In3Bi3Se7S (R3m)

In3Bi3Se7S was built from In3Bi3Se8 (R-3m) by replacing 12.5% of the Se by S in an ordered pattern.

VASP relaxed the cell in r2SCAN, with PBE PAW potentials (S, Se, In_d, Bi_d), a 450 eV cutoff, Gaussian smearing of 0.1 eV. A copy was also relaxed with PBEsol (VASP) and the machine-learned potential PET-OMAD-S.

Computing times, on virtual CPUs of a shared Intel Xeon server
Method | k-points | One run
r2SCAN (VASP) | 5×5×5 | 3.2 min on 8 CPUs
PBEsol (VASP) | 5×5×5 | 4.5 min on 2 CPUs
v2-sregTM (VASP) | 5×5×5 | 16 min on 2 CPUs
PET-OMAD-S | n/a | under 1 s on 1 CPU
One run is the wall time to compute the 14-atom cell from scratch, at fixed geometry with those k-points, plus any analysis of its bands, orbitals and charges, which differs between methods.

The formation energy's elemental references include the S8 molecule. The density of states is a broadened average over interpolated bands, and can be 20% or more from the value at the Fermi level itself. The k-mesh alone can make changes of about 3% in the density of states, so its trend here is hardly resolved.

Property | Method and value
Formation energy (eV/atom) | r2SCAN gives −0.468, PBEsol gives −0.368, PET-OMAD-S gives −0.380
Volume per atom (Å³) | r2SCAN gives 30.11, PBEsol gives 29.50, PET-OMAD-S gives 29.46
Bulk modulus (GPa) | PET-OMAD-S gives 49
Density of states within 0.4 eV of E_F (states/eV per atom) | r2SCAN gives 0.24, PBEsol gives 0.25

It has no band gap in r2SCAN, and the states at the Fermi level are mainly In s and Se p.

At 0 K, PET-OMAD-S finds no imaginary vibration at the zone centre.

The crystal is trigonal (R3m). Its primitive cell in fractional coordinates:
a, b, c = 8.378, 8.378, 8.378 Å; α, β, γ = 60.61°, 60.61°, 60.61°
S 0.2433 0.2433 0.2433
Se 0.7546 0.7546 0.7546
Se 0.2386 0.7661 0.2386
Se 0.7636 0.2345 0.7636
Se 0.2386 0.2386 0.7661
Se 0.7636 0.7636 0.2345
Se 0.7661 0.2386 0.2386
Se 0.2345 0.7636 0.7636
In 0.0018 0.0018 0.0018
In 0.3707 0.3707 0.3707
In 0.6225 0.6225 0.6225
Bi 0.0033 0.0033 0.4955
Bi 0.4955 0.0033 0.0033
Bi 0.0033 0.4955 0.0033